Relaxed structures: Ti2Fe2Rh2GaAl

Shear strain was applied to Ti2Fe2Rh2GaAl between [100] and [001]. The strain is the decrease of the right angle between them, in hundredths of a radian. Indices refer to the conventional cell of the ordered crystal (P-4m2). On the cubic axes of the simpler crystal in which Al and Ga aren't told apart, [001] is of the type <100> and [100] is of the type <110>. Only the atoms relaxed in the strained cells.

Ti2Fe2Rh2GaAl (P-4m2), relaxed in BEEF-vdW (VASP):
{"group": "P-4m2", "cell": {"a": 4.228, "c": 5.979}, "sites": [["Al", "1d", 0, 0, 0.5], ["Fe", "2g", 0, 0.5, 0.2509], ["Ga", "1b", 0.5, 0.5, 0], ["Rh", "2g", 0, 0.5, 0.7472], ["Ti", "1a", 0, 0, 0], ["Ti", "1c", 0.5, 0.5, 0.5]]}

Ti2Fe2Rh2GaAl (P-4m2), relaxed in r2SCAN+rVV10 (our DFT code):
{"group": "P-4m2", "cell": {"a": 4.179, "c": 5.911}, "sites": [["Al", "1d", 0, 0, 0.5], ["Fe", "2g", 0, 0.5, 0.2505], ["Ga", "1b", 0.5, 0.5, 0], ["Rh", "2g", 0, 0.5, 0.7478], ["Ti", "1a", 0, 0, 0], ["Ti", "1c", 0.5, 0.5, 0.5]]}

Ti2Fe2Rh2GaAl (P-4m2), relaxed in HISS (our DFT code):
{"group": "P-4m2", "cell": {"a": 4.169, "c": 5.903}, "sites": [["Al", "1d", 0, 0, 0.5], ["Fe", "2g", 0, 0.5, 0.2511], ["Ga", "1b", 0.5, 0.5, 0], ["Rh", "2g", 0, 0.5, 0.7476], ["Ti", "1a", 0, 0, 0], ["Ti", "1c", 0.5, 0.5, 0.5]]}

Ti2Fe2Rh2GaAl (P-4m2), +2.25% shear strain between [100] and [001], relaxed in r2SCAN (our DFT code):
{"group": "Pm", "cell": {"a": 4.19, "b": 4.19, "c": 5.927, "beta": 91.29}, "sites": [["Al", "1a", 0.9989, 0, 0.5], ["Fe", "1a", 0.4994, 0, 0.2506], ["Fe", "1b", 0.9996, 0.5, 0.7494], ["Ga", "1b", 0.4982, 0.5, 0], ["Rh", "1a", 0.5003, 0, 0.7476], ["Rh", "1b", 0.9999, 0.5, 0.2524], ["Ti", "1a", 0.0018, 0, 0], ["Ti", "1b", 0.5018, 0.5, 0.5]]}

Ti2Fe2Rh2GaAl (P-4m2), +2.25% shear strain between [100] and [001], relaxed in PBEsol (our DFT code):
{"group": "Pm", "cell": {"a": 4.171, "b": 4.17, "c": 5.898, "beta": 91.29}, "sites": [["Al", "1a", 0.9988, 0, 0.5], ["Fe", "1a", 0.4992, 0, 0.2504], ["Fe", "1b", 0.9994, 0.5, 0.7496], ["Ga", "1b", 0.498, 0.5, 0], ["Rh", "1a", 0.5003, 0, 0.7478], ["Rh", "1b", 0.9998, 0.5, 0.2522], ["Ti", "1a", 0.0023, 0, 0], ["Ti", "1b", 0.5021, 0.5, 0.5]]}

Ti2Fe2Rh2GaAl (P-4m2), +2.25% shear strain between [100] and [001], relaxed in BEEF-vdW (VASP):
{"group": "Pm", "cell": {"a": 4.229, "b": 4.228, "c": 5.98, "beta": 91.29}, "sites": [["Al", "1a", 0.9989, 0, 0.5], ["Fe", "1a", 0.4994, 0, 0.2509], ["Fe", "1b", 0.9996, 0.5, 0.749], ["Ga", "1b", 0.4978, 0.5, 0], ["Rh", "1a", 0.5003, 0, 0.7472], ["Rh", "1b", 0.9997, 0.5, 0.2528], ["Ti", "1a", 0.0022, 0, 0], ["Ti", "1b", 0.5021, 0.5, 0.5]]}

Ti2Fe2Rh2GaAl (P-4m2), +2.25% shear strain between [100] and [001], relaxed in r2SCAN+rVV10 (our DFT code):
{"group": "Pm", "cell": {"a": 4.179, "b": 4.179, "c": 5.912, "beta": 91.29}, "sites": [["Al", "1a", 0.9989, 0, 0.5], ["Fe", "1a", 0.4994, 0, 0.2505], ["Fe", "1b", 0.9996, 0.5, 0.7495], ["Ga", "1b", 0.4982, 0.5, 0], ["Rh", "1a", 0.5003, 0, 0.7478], ["Rh", "1b", 0.9999, 0.5, 0.2522], ["Ti", "1a", 0.0018, 0, 0], ["Ti", "1b", 0.5018, 0.5, 0.5]]}

Ti2Fe2Rh2GaAl (P-4m2), +2.25% shear strain between [100] and [001], relaxed in HISS (our DFT code):
{"group": "Pm", "cell": {"a": 4.169, "b": 4.169, "c": 5.904, "beta": 91.29}, "sites": [["Al", "1a", 0.9993, 0, 0.5], ["Fe", "1a", 0.4998, 0, 0.2512], ["Fe", "1b", 0, 0.5, 0.7488], ["Ga", "1b", 0.4987, 0.5, 0], ["Rh", "1a", 0.5004, 0, 0.7476], ["Rh", "1b", 0.0001, 0.5, 0.2524], ["Ti", "1a", 0.0008, 0, 0], ["Ti", "1b", 0.5009, 0.5, 0.5]]}

Ti2Fe2Rh2GaAl (P-4m2), +2.25% shear strain between [100] and [001], relaxed in HSE06 (our DFT code):
{"group": "Pm", "cell": {"a": 4.181, "b": 4.181, "c": 5.919, "beta": 91.29}, "sites": [["Al", "1a", 0.9992, 0, 0.5], ["Fe", "1a", 0.4997, 0, 0.2512], ["Fe", "1b", 0.9998, 0.5, 0.7488], ["Ga", "1b", 0.4985, 0.5, 0], ["Rh", "1a", 0.5004, 0, 0.7475], ["Rh", "1b", 0, 0.5, 0.2525], ["Ti", "1a", 0.0012, 0, 0], ["Ti", "1b", 0.5012, 0.5, 0.5]]}

Ti2Fe2Rh2GaAl (P-4m2), +4.5% shear strain between [100] and [001], relaxed in r2SCAN (our DFT code):
{"group": "Pm", "cell": {"a": 4.191, "b": 4.19, "c": 5.928, "beta": 92.58}, "sites": [["Al", "1a", 0.9979, 0, 0.5], ["Fe", "1a", 0.4988, 0, 0.2506], ["Fe", "1b", 0.9993, 0.5, 0.7493], ["Ga", "1b", 0.4964, 0.5, 0.0001], ["Rh", "1a", 0.5006, 0, 0.7476], ["Rh", "1b", 0.9997, 0.5, 0.2523], ["Ti", "1a", 0.0037, 0, 0], ["Ti", "1b", 0.5035, 0.5, 0.5]]}

Ti2Fe2Rh2GaAl (P-4m2), +4.5% shear strain between [100] and [001], relaxed in PBEsol (our DFT code):
{"group": "Pm", "cell": {"a": 4.171, "b": 4.17, "c": 5.899, "beta": 92.58}, "sites": [["Al", "1a", 0.9976, 0, 0.5], ["Fe", "1a", 0.4984, 0, 0.2503], ["Fe", "1b", 0.9989, 0.5, 0.7494], ["Ga", "1b", 0.4961, 0.5, 0.0001], ["Rh", "1a", 0.5006, 0, 0.7478], ["Rh", "1b", 0.9995, 0.5, 0.2522], ["Ti", "1a", 0.0046, 0, 0.0001], ["Ti", "1b", 0.5042, 0.5, 0.5001]]}

Ti2Fe2Rh2GaAl (P-4m2), +4.5% shear strain between [100] and [001], relaxed in BEEF-vdW (VASP):
{"group": "Pm", "cell": {"a": 4.229, "b": 4.228, "c": 5.981, "beta": 92.58}, "sites": [["Al", "1a", 0.9977, 0, 0.5], ["Fe", "1a", 0.4988, 0, 0.2509], ["Fe", "1b", 0.9991, 0.5, 0.7489], ["Ga", "1b", 0.4959, 0.5, 0.0001], ["Rh", "1a", 0.5006, 0, 0.7472], ["Rh", "1b", 0.9994, 0.5, 0.2528], ["Ti", "1a", 0.0044, 0, 0], ["Ti", "1b", 0.5041, 0.5, 0.5]]}

Ti2Fe2Rh2GaAl (P-4m2), +4.5% shear strain between [100] and [001], relaxed in r2SCAN+rVV10 (our DFT code):
{"group": "Pm", "cell": {"a": 4.18, "b": 4.179, "c": 5.913, "beta": 92.58}, "sites": [["Al", "1a", 0.9978, 0, 0.5], ["Fe", "1a", 0.4989, 0, 0.2505], ["Fe", "1b", 0.9993, 0.5, 0.7494], ["Ga", "1b", 0.4964, 0.5, 0.0001], ["Rh", "1a", 0.5006, 0, 0.7478], ["Rh", "1b", 0.9997, 0.5, 0.2522], ["Ti", "1a", 0.0037, 0, 0], ["Ti", "1b", 0.5036, 0.5, 0.5]]}

Ti2Fe2Rh2GaAl (P-4m2), +4.5% shear strain between [100] and [001], relaxed in HISS (our DFT code):
{"group": "Pm", "cell": {"a": 4.17, "b": 4.169, "c": 5.905, "beta": 92.58}, "sites": [["Al", "1a", 0.9986, 0, 0.5], ["Fe", "1a", 0.4996, 0, 0.2512], ["Fe", "1b", 0.9998, 0.5, 0.7488], ["Ga", "1b", 0.4973, 0.5, 0.0001], ["Rh", "1a", 0.5009, 0, 0.7476], ["Rh", "1b", 0.0003, 0.5, 0.2524], ["Ti", "1a", 0.0017, 0, 0], ["Ti", "1b", 0.5019, 0.5, 0.5]]}

Ti2Fe2Rh2GaAl (P-4m2), +4.5% shear strain between [100] and [001], relaxed in HSE06 (our DFT code):
{"group": "Pm", "cell": {"a": 4.182, "b": 4.181, "c": 5.92, "beta": 92.58}, "sites": [["Al", "1a", 0.9983, 0, 0.5], ["Fe", "1a", 0.4993, 0, 0.2512], ["Fe", "1b", 0.9995, 0.5, 0.7487], ["Ga", "1b", 0.497, 0.5, 0.0001], ["Rh", "1a", 0.5008, 0, 0.7475], ["Rh", "1b", 0.0001, 0.5, 0.2525], ["Ti", "1a", 0.0024, 0, 0], ["Ti", "1b", 0.5025, 0.5, 0.5]]}

Ti2Fe2Rh2GaAl (P-4m2), +6.75% shear strain between [100] and [001], relaxed in r2SCAN (our DFT code):
{"group": "Pm", "cell": {"a": 4.192, "b": 4.19, "c": 5.93, "beta": 93.87}, "sites": [["Al", "1a", 0.9968, 0, 0.5001], ["Fe", "1a", 0.4982, 0, 0.2506], ["Fe", "1b", 0.9989, 0.5, 0.7492], ["Ga", "1b", 0.4947, 0.5, 0.0002], ["Rh", "1a", 0.501, 0, 0.7476], ["Rh", "1b", 0.9995, 0.5, 0.2523], ["Ti", "1a", 0.0056, 0, 0], ["Ti", "1b", 0.5053, 0.5, 0.5]]}

Ti2Fe2Rh2GaAl (P-4m2), +6.75% shear strain between [100] and [001], relaxed in PBEsol (our DFT code):
{"group": "Pm", "cell": {"a": 4.173, "b": 4.17, "c": 5.901, "beta": 93.87}, "sites": [["Al", "1a", 0.9964, 0, 0.5], ["Fe", "1a", 0.4976, 0, 0.2503], ["Fe", "1b", 0.9982, 0.5, 0.7492], ["Ga", "1b", 0.4942, 0.5, 0.0002], ["Rh", "1a", 0.501, 0, 0.7478], ["Rh", "1b", 0.9994, 0.5, 0.2522], ["Ti", "1a", 0.0069, 0, 0.0001], ["Ti", "1b", 0.5063, 0.5, 0.5001]]}

Ti2Fe2Rh2GaAl (P-4m2), +6.75% shear strain between [100] and [001], relaxed in BEEF-vdW (VASP):
{"group": "Pm", "cell": {"a": 4.231, "b": 4.228, "c": 5.983, "beta": 93.87}, "sites": [["Al", "1a", 0.9964, 0, 0.5001], ["Fe", "1a", 0.498, 0, 0.2509], ["Fe", "1b", 0.9986, 0.5, 0.7488], ["Ga", "1b", 0.494, 0.5, 0.0002], ["Rh", "1a", 0.5009, 0, 0.7472], ["Rh", "1b", 0.9993, 0.5, 0.2528], ["Ti", "1a", 0.0065, 0, 0], ["Ti", "1b", 0.5062, 0.5, 0.5]]}

Ti2Fe2Rh2GaAl (P-4m2), +6.75% shear strain between [100] and [001], relaxed in r2SCAN+rVV10 (our DFT code):
{"group": "Pm", "cell": {"a": 4.182, "b": 4.179, "c": 5.915, "beta": 93.87}, "sites": [["Al", "1a", 0.9968, 0, 0.5001], ["Fe", "1a", 0.4983, 0, 0.2505], ["Fe", "1b", 0.9989, 0.5, 0.7493], ["Ga", "1b", 0.4947, 0.5, 0.0002], ["Rh", "1a", 0.5009, 0, 0.7478], ["Rh", "1b", 0.9996, 0.5, 0.2522], ["Ti", "1a", 0.0056, 0, 0], ["Ti", "1b", 0.5053, 0.5, 0.5]]}

Ti2Fe2Rh2GaAl (P-4m2), +6.75% shear strain between [100] and [001], relaxed in HISS (our DFT code):
{"group": "Pm", "cell": {"a": 4.171, "b": 4.169, "c": 5.907, "beta": 93.87}, "sites": [["Al", "1a", 0.9979, 0, 0.5001], ["Fe", "1a", 0.4994, 0, 0.2512], ["Fe", "1b", 0.9996, 0.5, 0.7487], ["Ga", "1b", 0.4959, 0.5, 0.0001], ["Rh", "1a", 0.5014, 0, 0.7476], ["Rh", "1b", 0.0004, 0.5, 0.2524], ["Ti", "1a", 0.0025, 0, 0], ["Ti", "1b", 0.5028, 0.5, 0.4999]]}

Ti2Fe2Rh2GaAl (P-4m2), +6.75% shear strain between [100] and [001], relaxed in HSE06 (our DFT code):
{"group": "Pm", "cell": {"a": 4.183, "b": 4.181, "c": 5.922, "beta": 93.87}, "sites": [["Al", "1a", 0.9975, 0, 0.5], ["Fe", "1a", 0.499, 0, 0.2512], ["Fe", "1b", 0.9992, 0.5, 0.7487], ["Ga", "1b", 0.4955, 0.5, 0.0002], ["Rh", "1a", 0.5011, 0, 0.7475], ["Rh", "1b", 0.0002, 0.5, 0.2526], ["Ti", "1a", 0.0036, 0, 0.9999], ["Ti", "1b", 0.5038, 0.5, 0.4999]]}
